Orthorhombic Y5ScFe2O2 from first principles

Y5ScFe2O2 was built from Y3GaO (Cmcm) by replacing 16.7% of the Y by Sc in an ordered pattern, then replacing Ga by Fe.

Structure relaxed by PBEsol in our DFT code. Also run on that structure: the hybrid HISS (our DFT code) and r2SCAN (VASP). Relaxed separately: the machine-learned potential MACE-MPA-0.

Computing times, on virtual CPUs of a shared AMD EPYC server
Method | k-points | One run
PBEsol (our DFT code) | 9×9×4 | 2.8 min on 2 CPUs
r2SCAN (VASP) | 9×9×4 | not given
HISS (our DFT code) | 5×5×2 | 6.9 min on 2 CPUs
HSE06 (our DFT code) | 9×9×4 | 3.5 min on 16 CPUs
MACE-MPA-0 | n/a | under 1 s on 1 CPU
PBEsol+DMFT (w2dynamics) | 10×10×4 | not given
One run is the wall time to compute the 10-atom cell from scratch, at fixed geometry with those k-points, plus any analysis of its bands, orbitals and charges, which differs between methods. DMFT's k-points and times are for primitive cells, which can have fewer atoms, and one run covers its bands and all the iterations of its loop.

HISS is a doubly range-separated hybrid on PBE, with exact exchange only at middle range. The density of states is a broadened average over interpolated bands, and can be 20% or more from the value at the Fermi level itself. Bulk Y5ScFe2O2 was computed with parallel spins. At its relaxed geometry under PBEsol, one antiparallel start ends within 15 meV per magnetic atom, so the true order is left open. A review of the runs doubts the spin moment per atom and density of states from SOGGA (VASP), as the run may have ended in a false, metastable or unconverged electronic or spin state.

The crystal is orthorhombic (Amm2). Its primitive cell in fractional coordinates:
a, b, c = 6.191, 6.191, 8.659 Å; α, β, γ = 90°, 90°, 146.78°
O 0.9988 0.0012 0.0101
O 0.9988 0.0012 0.4899
Fe 0.2724 0.7276 0.25
Fe 0.7347 0.2653 0.75
Sc 0.9359 0.0641 0.25
Y 0.0644 0.9356 0.75
Y 0.6344 0.3656 0.0669
Y 0.363 0.637 0.9446
Y 0.363 0.637 0.5554
Y 0.6344 0.3656 0.4331

Spin moment per atom (μB): HISS gives 0.35, r2SCAN gives 0.21
Volume per atom (Å³): MACE-MPA-0 gives 19.90
Bulk modulus (GPa): MACE-MPA-0 gives 61
Density of states at E_F (states/eV per atom): r2SCAN gives 0.64

SOGGA in the program VASP disagrees on the spin moment per atom, giving 0.01 μB. Dynamical mean-field theory (PBEsol+DMFT in w2dynamics; U = 7.2 eV and J = 0.82 eV on Fe d; a static U of 8 eV on O p) describes the paramagnet at 600 K. Such results depend on U and J, and some true Mott insulators stay metals. The paramagnet is a Fermi liquid. It has a mass enhancement of 1.3 and no large unscreened d moment.

At 0 K, MACE-MPA-0 finds no imaginary vibration in a supercell of 80 atoms.